Ta5NbSi4 (P4/m)

Ta5NbSi4 was modelled from Nb3Si2 (P4/mbm) by replacing 83.3% of the Nb by Ta in an ordered pattern.

Method
r2SCAN: meta-GGA DFT (VASP), gave the structure
PBEsol: plane-wave DFT (VASP), relaxed for itself
PET-OMAD-S: machine-learned potential, relaxed for itself
MS-B86bl: meta-GGA DFT (VASP), relaxed for itself

Computing times, on virtual CPUs of a shared Intel Xeon server
Method | k-points | One run
r2SCAN (VASP) | 5×5×9 | not given
PBEsol (VASP) | 5×5×9 | not given
rSCAN (Quantum ESPRESSO) | 5×5×9 | 9.9 min on 4 CPUs
MS-B86bl (VASP) | 5×5×9 | not given
PET-OMAD-S | n/a | under 1 s on 1 CPU
One run is the wall time to compute the 10-atom cell from scratch, at fixed geometry with those k-points, plus any analysis of its bands, orbitals and charges, which differs between methods.

MS-B86bl is a meta-GGA “made simple”, meant for molecules on metals. The density of states is a broadened average over interpolated bands, and can be 20% or more from the value at the Fermi level itself.

Structure
Tetragonal, P4/m (No. 83), with a = 6.691 Å, c = 3.505 Å
Si 4j (0.127, 0.371, 0)
Nb 1a (0, 0, 0)
Ta 1c (1/2, 1/2, 0), 4k (0.331, 0.171, 1/2)

Stability
At 0 K, PBEsol finds no imaginary vibration at the zone centre. Its r2SCAN energy of mixing from Nb3Si2 and Ta3Si2 in the P4/mbm structure is +8 meV/atom.

Properties
Property | r2SCAN | PBEsol | PET-OMAD-S | MS-B86bl
Formation energy (eV/atom) | −0.604 | −0.620 | −0.660 | −0.527
Volume per atom (Å³) | 15.69 | 15.50 | 15.47 | 15.63
Bulk modulus (GPa) | 221 | 221 | 198 | n/a
Density of states within 0.4 eV of E_F (states/eV per atom) | 0.50 | 0.54 | n/a | 0.53
Shear modulus (GPa) | 124 | 121 | 110 | n/a
Debye temperature from elasticity (K) | 430 | 424 | 404 | n/a

It has no band gap in r2SCAN, and the states at the Fermi level are mainly Ta d and Nb d.